Relaxed structures: PdNiGe

Films of PdNiGe with (100) faces were cut to different thicknesses. Each has the bulk's composition, and bare surfaces. Indices refer to the conventional cell of the ordered crystal (Pmn21). The in-plane lattice was held at the bulk's, and all atoms relaxed.

PdNiGe (Pmn21), relaxed in PBEsol (VASP):
{"group": "Pmn2_1", "cell": {"a": 3.894, "b": 5.473, "c": 7.45}, "sites": [["Ge", "2a", 0, 0.0193, 0.6126], ["Ge", "2a", 0, 0.5449, 0.8828], ["Ni", "2a", 0, 0.0897, 0.9347], ["Ni", "2a", 0, 0.1995, 0.3107], ["Pd", "2a", 0, 0.5838, 0.5593], ["Pd", "2a", 0, 0.7251, 0.2]]}

The (100) surface of PdNiGe (Pmn21), 3.9 Å film, relaxed in PBEsol (VASP):
12
Lattice="5.4717 0 0 0 7.4492 0 0 0 14.9471" pbc="T T F"
Pd 2.623 6.785 6.117
Ge 0.049 7.027 6.422
Ni 0.302 4.297 6.466
Pd 4.126 2.009 6.603
Ge 2.666 4.122 6.619
Ni 1.296 1.833 7.065
Ni 4.176 5.557 7.882
Ge 2.805 0.398 8.328
Pd 1.346 5.734 8.345
Ni 5.17 0.573 8.481
Ge 5.422 3.302 8.525
Pd 2.848 3.06 8.83

The (100) surface of PdNiGe (Pmn21), 5.8 Å film, relaxed in PBEsol (VASP):
18
Lattice="5.4717 0 0 0 7.4492 0 0 0 16.8941" pbc="T T F"
Ge 2.992 4.412 6.359
Ge 0.22 6.779 6.416
Pd 3.206 6.852 6.49
Pd 3.967 2.144 6.563
Ni 0.457 4.379 6.659
Ni 1.067 1.469 6.906
Ni 4.914 0.344 8.447
Ge 2.676 0.856 8.447
Ge 5.283 2.949 8.447
Pd 2.24 3.358 8.447
Ni 4.259 5.199 8.447
Pd 1.468 5.993 8.447
Ni 1.067 1.469 9.988
Ni 0.457 4.379 10.236
Pd 3.967 2.144 10.331
Pd 3.206 6.852 10.404
Ge 2.992 4.412 10.535
Ge 0.22 6.779 10.478

The (100) surface of PdNiGe (Pmn21), 7.8 Å film, relaxed in PBEsol (VASP):
24
Lattice="5.4717 0 0 0 7.4492 0 0 0 18.8412" pbc="T T F"
Ge 2.306 4.154 6.337
Ge 0.323 7.256 6.275
Pd 3.889 2.208 6.553
Ni 5.426 4.383 6.657
Pd 3.58 6.272 6.688
Ni 1.043 2.031 6.757
Ge 2.515 0.723 8.011
Pd 1.361 5.869 8.206
Ni 4.903 0.461 8.383
Ge 5.28 2.939 8.549
Pd 2.43 3.294 8.714
Ni 4.355 5.107 8.887
Ni 1.116 1.383 9.954
Pd 3.042 7.018 10.128
Ge 0.192 6.663 10.292
Ni 0.568 4.185 10.458
Pd 4.111 2.145 10.635
Ge 2.957 4.447 10.83
Ni 4.429 5.755 12.084
Ni 0.045 0.658 12.185
Pd 1.891 2.547 12.154
Pd 1.582 5.932 12.288
Ge 3.166 0.43 12.504
Ge 5.148 3.531 12.566
